Relaxed structures: Hf2ZrS3Se3

One point defect at a time was put into a sheet of Hf2ZrS3Se3: Zr-on-Hf antisite (next to 5 S and 1 Se); Se vacancy (next to 1 Hf and 2 Zr); S-on-Se antisite (next to 1 Hf and 2 Zr). The perfect cell has 27 atoms. Its lattice was held, and the atoms relaxed.

A sheet of Hf2ZrS3Se3, relaxed in PBEsol (VASP):
27
Lattice="8.2915 7.1948 0 -10.3717 3.5974 0 0 0 16.2236" pbc="T T F"
Se -1.373 1.601 6.512
Se -2.067 5.198 6.512
Se -2.76 8.796 6.512
S -4.868 2.793 6.675
S -8.285 4 6.701
S 1.394 4 6.701
S -5.562 6.39 6.675
S 4.116 6.39 6.675
S 0.7 7.597 6.701
Hf -6.895 2.402 8.104
Hf -10.34 3.604 8.095
Hf -0.661 3.604 8.095
Zr -4.189 4.789 8.099
Zr 5.489 4.789 8.099
Hf -7.589 5.999 8.104
Hf 2.089 5.999 8.104
Hf -1.355 7.201 8.095
Zr 4.796 8.387 8.099
S -6.255 4.391 9.534
S 3.423 4.391 9.534
S 2.73 7.988 9.534
Se 0.698 2 9.708
Se -2.753 3.2 9.703
Se 0.005 5.597 9.708
Se -3.447 6.798 9.703
Se 6.232 6.798 9.703
Se -0.689 9.195 9.708

A neutral Zr-on-Hf antisite (next to 5 S and 1 Se) in a sheet of Hf2ZrS3Se3, 27-atom cell, relaxed in PBEsol (VASP):
27
Lattice="8.2915 7.1948 0 -10.3717 3.5974 0 0 0 16.2236" pbc="T T F"
Se -1.372 1.601 6.511
Se -2.066 5.201 6.513
Se -2.759 8.793 6.513
S -4.868 2.793 6.673
S -8.292 3.976 6.693
S 1.379 4.019 6.693
S -5.537 6.395 6.669
S 4.117 6.39 6.673
S 0.697 7.596 6.701
Hf -6.894 2.398 8.104
Hf -10.343 3.599 8.096
Hf -0.666 3.606 8.096
Zr -4.187 4.788 8.101
Zr 5.491 4.791 8.101
Zr -7.593 5.999 8.096
Hf 2.089 6.003 8.104
Hf -1.355 7.201 8.1
Zr 4.796 8.387 8.094
S -6.244 4.375 9.538
S 3.427 4.409 9.538
S 2.733 7.989 9.534
Se 0.684 1.997 9.712
Se -2.753 3.197 9.704
Se 0.005 5.597 9.711
Se -3.448 6.798 9.707
Se 6.231 6.801 9.704
Se -0.688 9.196 9.711

A neutral Se vacancy (next to 1 Hf and 2 Zr) in a sheet of Hf2ZrS3Se3, 27-atom cell, spin-polarized, relaxed in PBEsol (VASP):
26
Lattice="8.2915 7.1948 0 -10.3717 3.5974 0 0 0 16.2236" pbc="T T F"
Se -1.394 1.597 6.545
Se -2.085 5.226 6.536
Se -2.767 8.763 6.536
S -4.936 2.654 6.592
S 4.002 6.493 6.592
S 0.845 7.625 6.632
S -8.268 3.992 6.742
S 1.407 4.013 6.742
S -5.487 6.404 6.748
Zr -4.253 4.529 7.907
Zr 5.333 5.007 7.907
Hf -1.115 7.247 7.889
Hf -10.347 3.617 8.11
Hf -0.663 3.588 8.11
Hf -7.578 6.001 8.124
Hf -6.89 2.408 8.222
Hf 2.097 5.996 8.222
Zr 4.778 8.383 8.215
S -6.177 4.411 9.545
S 3.503 4.401 9.545
S 2.715 7.986 9.648
Se 0.703 2.001 9.735
Se -2.788 3.295 9.716
Se -0.081 5.663 9.7
Se 6.234 6.697 9.716
Se -0.744 9.102 9.7

A neutral S-on-Se antisite (next to 1 Hf and 2 Zr) in a sheet of Hf2ZrS3Se3, 27-atom cell, relaxed in PBEsol (VASP):
27
Lattice="8.2915 7.1948 0 -10.3717 3.5974 0 0 0 16.2236" pbc="T T F"
Se -1.375 1.6 6.525
Se -2.061 5.188 6.506
Se -2.759 8.807 6.506
S -4.865 2.798 6.684
S -8.284 3.999 6.713
S 1.394 4.001 6.713
S -5.573 6.388 6.674
S 4.122 6.386 6.684
S 0.699 7.597 6.708
Hf -6.895 2.398 8.109
Hf -10.339 3.601 8.105
Hf -0.662 3.606 8.105
Zr -4.183 4.805 8.112
Zr 5.501 4.776 8.112
Hf -7.587 6 8.114
Hf 2.088 6.003 8.109
Hf -1.38 7.196 8.101
Zr 4.795 8.386 8.106
S -6.246 4.393 9.542
S 3.432 4.392 9.542
S -3.437 6.8 9.511
S 2.729 7.988 9.543
Se 0.697 2 9.717
Se -2.759 3.209 9.712
Se -0.003 5.605 9.713
Se 6.229 6.788 9.712
Se -0.693 9.185 9.713
